Crystal record: Ge4CuSSe4 (R3m)

This crystal was modelled from Pb4SnSSe4 (R3m; itself made from Pb4SnSe5 by substitution) by replacing Pb by Ge, then replacing Sn by Cu.

Method
Structure relaxed by PBEsol in our DFT code. Relaxed separately: the hybrid HSE06 (our DFT code), the machine-learned potential MACE-MPA-0 and r2SCAN (our DFT code).

Computing times, on virtual CPUs of a shared AMD EPYC server
Method | k-points | One run
PBEsol (our DFT code) | 9×9×9 | 2.5 min on 1 CPU
r2SCAN (our DFT code) | 9×9×9 | 3.2 min on 1 CPU
HSE06 (our DFT code) | 9×9×9 | 4.8 min on 16 CPUs
MACE-MPA-0 | n/a | under 1 s on 1 CPU
One run is the wall time to compute the 10-atom cell from scratch, at fixed geometry with those k-points, plus any analysis of its bands, orbitals and charges, which differs between methods.

The formation energy's elemental references include the S8 molecule. HSE06 tends to make a metal's bands too wide and its moments too large, so a GGA is often nearer to measurement. The density of states is a broadened average over interpolated bands, and can be 20% or more from the value at the Fermi level itself.

Structure
The crystal is trigonal (R3m). Its primitive cell in extended XYZ format, in Å:
10
Lattice="-3.2833 0 1.8956 3.2833 0 1.8956 1.0944 16.8385 -1.8956" pbc="T T T"
S 0 15.605 0
Se 2.189 8.656 0
Se 1.094 12.082 1.896
Se 1.094 1.765 1.896
Se 0 5.213 0
Cu 1.094 15.837 1.896
Ge -1.094 3.121 1.896
Ge 1.094 6.638 1.896
Ge 0 10.11 0
Ge 2.189 13.585 0

Stability
At 0 K, PBEsol finds no imaginary vibration at the zone centre.

Properties
Property | PBEsol | HSE06 | MACE-MPA-0 | r2SCAN
Formation energy (eV/atom) | −0.208 | −0.156 | −0.204 | −0.170
Volume per atom (Å³) | 20.96 | 22.66 | 23.28 | 23.05
Bulk modulus (GPa) | n/a | n/a | 26 | 30
Density of states at E_F (states/eV per atom) | 0.34 | 0.23 | n/a | 0.23
Shear modulus (GPa) | n/a | n/a | 9 | 12
Debye temperature from elasticity (K) | n/a | n/a | 157 | 182

It has no band gap in PBEsol. It has none in HSE06 either. SOGGA11 in the program VASP has no result, as it relaxes the crystal to another structure.